Relaxed structures: TaMn4Al3

In TaMn4Al3, one Ta atom in 4 was replaced by Ti or Zr. All runs used one cell of 32 atoms, in which the atoms and the lattice relaxed.

Ti substituting for Ta in TaMn4Al3 (P4/mmm), 1 in 4, spin-polarized, relaxed in PBEsol:
{"group": "I4/mmm", "cell": {"a": 5.974, "c": 22.885}, "sites": [["Al", "4d", 0, 0.5, 0.25], ["Al", "4e", 0, 0, 0.125], ["Al", "4e", 0, 0, 0.25], ["Al", "4e", 0, 0, 0.3745], ["Al", "8g", 0, 0.5, 0.1256], ["Mn", "16m", 0.2493, 0.2493, 0.0643], ["Mn", "16m", 0.2498, 0.2498, 0.188], ["Ta", "2b", 0, 0, 0.5], ["Ta", "4c", 0, 0.5, 0], ["Ti", "2a", 0, 0, 0]]}

Zr substituting for Ta in TaMn4Al3 (P4/mmm), 1 in 4, spin-polarized, relaxed in PBEsol:
{"group": "I4/mmm", "cell": {"a": 6.02, "c": 22.868}, "sites": [["Al", "4d", 0, 0.5, 0.25], ["Al", "4e", 0, 0, 0.1267], ["Al", "4e", 0, 0, 0.2497], ["Al", "4e", 0, 0, 0.3733], ["Al", "8g", 0, 0.5, 0.1262], ["Mn", "16m", 0.247, 0.247, 0.4341], ["Mn", "16m", 0.2494, 0.2494, 0.3116], ["Ta", "2b", 0, 0, 0.5], ["Ta", "4c", 0, 0.5, 0], ["Zr", "2a", 0, 0, 0]]}
